Relaxed structures: BaFe2S4

One point defect at a time was put into BaFe2S4: Fe vacancy; Fe interstitial. The perfect cell has 28 atoms. Its lattice was held, and the atoms relaxed.

BaFe2S4 (I4/m), spin-polarized, relaxed in PBE (GPAW):
{"group": "I4/m", "cell": {"a": 7.757, "c": 5.214}, "sites": [["Ba", "2a", 0, 0, 0], ["Fe", "4d", 0, 0.5, 0.25], ["S", "8h", 0.1175, 0.6967, 0.5]]}

A neutral Fe vacancy in BaFe2S4 (I4/m), 28-atom cell, spin-polarized, relaxed in PBE (GPAW):
{"group": "I-4", "cell": {"a": 10.97, "c": 10.428}, "sites": [["Ba", "8g", 0.2451, 0.7494, 0.5932], ["Fe", "2a", 0, 0, 0], ["Fe", "2b", 0, 0, 0.5], ["Fe", "2c", 0, 0.5, 0.25], ["Fe", "4e", 0, 0, 0.25], ["Fe", "4f", 0, 0.5, 0.5002], ["S", "8g", 0.0341, 0.3431, 0.1244], ["S", "8g", 0.036, 0.3525, 0.6209], ["S", "8g", 0.037, 0.8423, 0.8742], ["S", "8g", 0.0394, 0.8431, 0.3749]]}

A neutral Fe interstitial in BaFe2S4 (I4/m), 28-atom cell, spin-polarized, relaxed in PBE (GPAW):
29
Lattice="0 7.757 -5.2138 0 7.757 5.2138 7.757 0 5.2138" pbc="T T T"
Fe 1.016 5.426 -2.636
S 2.107 7.262 -2.624
S 1.008 10.333 -2.562
Fe 3.779 7.902 -1.267
Fe 0.065 11.8 -1.23
S 1.429 4.821 -0.357
S 4.69 6.244 -0.13
S 2.929 9.312 0.165
S 1.424 12.58 0.39
Fe 0.047 4.008 1.308
Fe 3.852 7.68 1.32
Ba 3.795 3.882 1.987
S 2.355 6.726 2.625
S 5.452 8.476 2.62
S 0.683 9.841 2.649
Ba 4.083 11.467 2.552
S 6.562 5.178 2.669
Fe 7.525 3.63 3.929
Fe 3.868 7.661 3.925
S 6.172 10.7 5.024
S 2.931 9.324 5.058
S 4.671 6.248 5.387
Ba 7.653 7.768 5.433
S 6.193 2.92 5.461
Fe 3.78 7.898 6.521
Fe 7.534 11.375 6.586
S 5.278 8.802 7.838
S 6.901 5.553 7.852
Ba 7.66 7.783 10.319
